Orthorhombic Ta2MoWSe8 from first principles

Ta2MoWSe8 was built from TaWSe4 (P-6m2; itself made from WSe2 by substitution) by replacing 50% of the W by Mo in an ordered pattern.

Method
Structure relaxed by PBE+D3(BJ) in the program VASP.

Computing times, on virtual CPUs of a shared server
Method | k-points | One run
PBE+D3(BJ) (VASP) | 9×9×9 | 3.1 min on 8 CPUs
r2SCAN+rVV10 (VASP) | 9×9×9 | 5 min on 12 CPUs
One run is the wall time to compute the 12-atom cell from scratch, at fixed geometry with those k-points, plus any analysis of its bands, orbitals and charges, which differs between methods.

The density of states is a broadened average over interpolated bands, and can be 20% or more from the value at the Fermi level itself. The k-mesh alone can make changes of about 3% in the density of states, so its trend here is hardly resolved.

Structure
The crystal is orthorhombic (Imm2). Its primitive cell in POSCAR format:
Ta2MoWSe8
1.0
-1.6765 2.9039 0
-5.0305 -2.9043 0
3.3535 0.0002 12.681
Se Ta Mo W
8 2 1 1
Direct
0.8173 0.151 0.6346
0.3173 0.6508 0.6346
0.0652 0.7318 0.1304
0.5651 0.2315 0.1303
0.6827 0.0162 0.3654
0.1827 0.5164 0.3654
0.4349 0.1013 0.8697
0.9348 0.6013 0.8696
0.25 0.9167 0.5001
0.75 0.4167 0.4999
0.5 0.8321 0
0 0.3343 0

Properties
Property | PBE+D3(BJ)
Formation energy (eV/atom) | −0.699
Density of states within 0.4 eV of E_F (states/eV per atom) | 0.37